Relaxed structures: ZrP

In ZrP, every Zr atom was replaced by Ti, Nb or Ta. Each began in the structure of ZrP, and the atoms and the lattice relaxed within its symmetry.

ZrP (R3m), relaxed in AM05 (VASP):
{"group": "R3m", "cell": {"a": 3.63, "c": 18.992}, "sites": [["P", "3a", 0, 0, 0.4108], ["P", "3a", 0, 0, 0.5785], ["Zr", "3a", 0, 0, 0.0002], ["Zr", "3a", 0, 0, 0.8219]]}

ZrP (R3m), relaxed in r2SCAN-L (VASP):
{"group": "R3m", "cell": {"a": 3.675, "c": 19.199}, "sites": [["P", "3a", 0, 0, 0.4104], ["P", "3a", 0, 0, 0.579], ["Zr", "3a", 0, 0, 0.8223], ["Zr", "3a", 0, 0, 0.9998]]}

ZrP (R3m), relaxed in rSCAN (VASP):
{"group": "R3m", "cell": {"a": 3.672, "c": 19.134}, "sites": [["P", "3a", 0, 0, 0.4105], ["P", "3a", 0, 0, 0.5788], ["Zr", "3a", 0, 0, 0.0001], ["Zr", "3a", 0, 0, 0.822]]}

TiP (R3m), relaxed in r2SCAN (our DFT code):
{"group": "R3m", "cell": {"a": 3.477, "c": 17.781}, "sites": [["P", "3a", 0, 0, 0.4213], ["P", "3a", 0, 0, 0.5894], ["Ti", "3a", 0, 0, 0.0001], ["Ti", "3a", 0, 0, 0.1778]]}

TiP (R3m), relaxed in PBEsol (our DFT code):
{"group": "R3m", "cell": {"a": 3.439, "c": 17.63}, "sites": [["P", "3a", 0, 0, 0.4216], ["P", "3a", 0, 0, 0.5893], ["Ti", "3a", 0, 0, 0.1779], ["Ti", "3a", 0, 0, 0.9999]]}

TiP (R3m), relaxed in AM05 (VASP):
{"group": "R3m", "cell": {"a": 3.433, "c": 17.612}, "sites": [["P", "3a", 0, 0, 0.4107], ["P", "3a", 0, 0, 0.5784], ["Ti", "3a", 0, 0, 0.0002], ["Ti", "3a", 0, 0, 0.8221]]}

TiP (R3m), relaxed in r2SCAN-L (VASP):
{"group": "R3m", "cell": {"a": 3.475, "c": 17.849}, "sites": [["P", "3a", 0, 0, 0.4104], ["P", "3a", 0, 0, 0.5789], ["Ti", "3a", 0, 0, 0.8225], ["Ti", "3a", 0, 0, 0.9996]]}

TiP (R3m), relaxed in rSCAN (VASP):
{"group": "R3m", "cell": {"a": 3.469, "c": 17.769}, "sites": [["P", "3a", 0, 0, 0.4213], ["P", "3a", 0, 0, 0.5894], ["Ti", "3a", 0, 0, 0.0001], ["Ti", "3a", 0, 0, 0.1778]]}

TiP (R3m), relaxed in HSE06 (our DFT code):
{"group": "R3m", "cell": {"a": 3.446, "c": 17.704}, "sites": [["P", "3a", 0, 0, 0.4212], ["P", "3a", 0, 0, 0.5893], ["Ti", "3a", 0, 0, 0.1782], ["Ti", "3a", 0, 0, 0]]}

NbP (R3m), relaxed in r2SCAN (our DFT code):
{"group": "R3m", "cell": {"a": 3.426, "c": 19.087}, "sites": [["Nb", "3a", 0, 0, 0.8264], ["Nb", "3a", 0, 0, 0.9956], ["P", "3a", 0, 0, 0.412], ["P", "3a", 0, 0, 0.5774]]}

NbP (R3m), relaxed in PBEsol (our DFT code):
{"group": "R3m", "cell": {"a": 3.366, "c": 19.236}, "sites": [["Nb", "3a", 0, 0, 0.0048], ["Nb", "3a", 0, 0, 0.1729], ["P", "3a", 0, 0, 0.4229], ["P", "3a", 0, 0, 0.5879]]}

NbP (R3m), relaxed in AM05 (VASP):
{"group": "R3m", "cell": {"a": 3.349, "c": 19.273}, "sites": [["Nb", "3a", 0, 0, 0.8272], ["Nb", "3a", 0, 0, 0.995], ["P", "3a", 0, 0, 0.4121], ["P", "3a", 0, 0, 0.5771]]}

NbP (R3m), relaxed in r2SCAN-L (VASP):
{"group": "R3m", "cell": {"a": 3.418, "c": 19.273}, "sites": [["Nb", "3a", 0, 0, 0.8271], ["Nb", "3a", 0, 0, 0.995], ["P", "3a", 0, 0, 0.4119], ["P", "3a", 0, 0, 0.5774]]}

NbP (R3m), relaxed in rSCAN (VASP):
{"group": "R3m", "cell": {"a": 3.416, "c": 19.089}, "sites": [["Nb", "3a", 0, 0, 0.8264], ["Nb", "3a", 0, 0, 0.9956], ["P", "3a", 0, 0, 0.412], ["P", "3a", 0, 0, 0.5773]]}

NbP (R3m), relaxed in HSE06 (our DFT code):
{"group": "R3m", "cell": {"a": 3.371, "c": 19.276}, "sites": [["Nb", "3a", 0, 0, 0.0051], ["Nb", "3a", 0, 0, 0.1728], ["P", "3a", 0, 0, 0.4227], ["P", "3a", 0, 0, 0.5879]]}

TaP (R3m), relaxed in r2SCAN (our DFT code):
{"group": "R3m", "cell": {"a": 3.362, "c": 19.54}, "sites": [["P", "3a", 0, 0, 0.4117], ["P", "3a", 0, 0, 0.5776], ["Ta", "3a", 0, 0, 0.8289], ["Ta", "3a", 0, 0, 0.9932]]}

TaP (R3m), relaxed in PBEsol (our DFT code):
{"group": "R3m", "cell": {"a": 3.324, "c": 19.584}, "sites": [["P", "3a", 0, 0, 0.4226], ["P", "3a", 0, 0, 0.5882], ["Ta", "3a", 0, 0, 0.0066], ["Ta", "3a", 0, 0, 0.1712]]}

TaP (R3m), relaxed in AM05 (VASP):
{"group": "R3m", "cell": {"a": 3.314, "c": 19.597}, "sites": [["P", "3a", 0, 0, 0.4226], ["P", "3a", 0, 0, 0.5882], ["Ta", "3a", 0, 0, 0.0067], ["Ta", "3a", 0, 0, 0.1711]]}

TaP (R3m), relaxed in r2SCAN-L (VASP):
{"group": "R3m", "cell": {"a": 3.365, "c": 19.663}, "sites": [["P", "3a", 0, 0, 0.4116], ["P", "3a", 0, 0, 0.5777], ["Ta", "3a", 0, 0, 0.8292], ["Ta", "3a", 0, 0, 0.9929]]}

TaP (R3m), relaxed in rSCAN (VASP):
{"group": "R3m", "cell": {"a": 3.359, "c": 19.551}, "sites": [["P", "3a", 0, 0, 0.4224], ["P", "3a", 0, 0, 0.5883], ["Ta", "3a", 0, 0, 0.0068], ["Ta", "3a", 0, 0, 0.1711]]}

TaP (R3m), relaxed in HSE06 (our DFT code):
{"group": "R3m", "cell": {"a": 3.336, "c": 19.644}, "sites": [["P", "3a", 0, 0, 0.4117], ["P", "3a", 0, 0, 0.5775], ["Ta", "3a", 0, 0, 0.8293], ["Ta", "3a", 0, 0, 0.9929]]}

NbP (R3m), held on the lattice of ZrP, relaxed in r2SCAN (our DFT code):
{"group": "R3m", "cell": {"a": 3.678, "c": 19.164}, "sites": [["Nb", "3a", 0, 0, 0.8248], ["Nb", "3a", 0, 0, 0.9971], ["P", "3a", 0, 0, 0.4119], ["P", "3a", 0, 0, 0.5776]]}

NbP (R3m), held on the lattice of ZrP, relaxed in PBEsol (our DFT code):
{"group": "R3m", "cell": {"a": 3.635, "c": 19.004}, "sites": [["Nb", "3a", 0, 0, 0.8246], ["Nb", "3a", 0, 0, 0.9973], ["P", "3a", 0, 0, 0.4122], ["P", "3a", 0, 0, 0.5773]]}

NbP (R3m), held on the lattice of ZrP, relaxed in AM05 (VASP):
{"group": "R3m", "cell": {"a": 3.63, "c": 18.992}, "sites": [["Nb", "3a", 0, 0, 0.8245], ["Nb", "3a", 0, 0, 0.9974], ["P", "3a", 0, 0, 0.4122], ["P", "3a", 0, 0, 0.5773]]}

NbP (R3m), held on the lattice of ZrP, relaxed in r2SCAN-L (VASP):
{"group": "R3m", "cell": {"a": 3.675, "c": 19.2}, "sites": [["Nb", "3a", 0, 0, 0.8254], ["Nb", "3a", 0, 0, 0.9965], ["P", "3a", 0, 0, 0.4118], ["P", "3a", 0, 0, 0.5778]]}

NbP (R3m), held on the lattice of ZrP, relaxed in rSCAN (VASP):
{"group": "R3m", "cell": {"a": 3.672, "c": 19.135}, "sites": [["Nb", "3a", 0, 0, 0.0028], ["Nb", "3a", 0, 0, 0.1754], ["P", "3a", 0, 0, 0.4224], ["P", "3a", 0, 0, 0.588]]}

NbP (R3m), held on the lattice of ZrP, relaxed in HSE06 (our DFT code):
{"group": "R3m", "cell": {"a": 3.658, "c": 19.06}, "sites": [["Nb", "3a", 0, 0, 0.8247], ["Nb", "3a", 0, 0, 0.997], ["P", "3a", 0, 0, 0.4121], ["P", "3a", 0, 0, 0.5776]]}
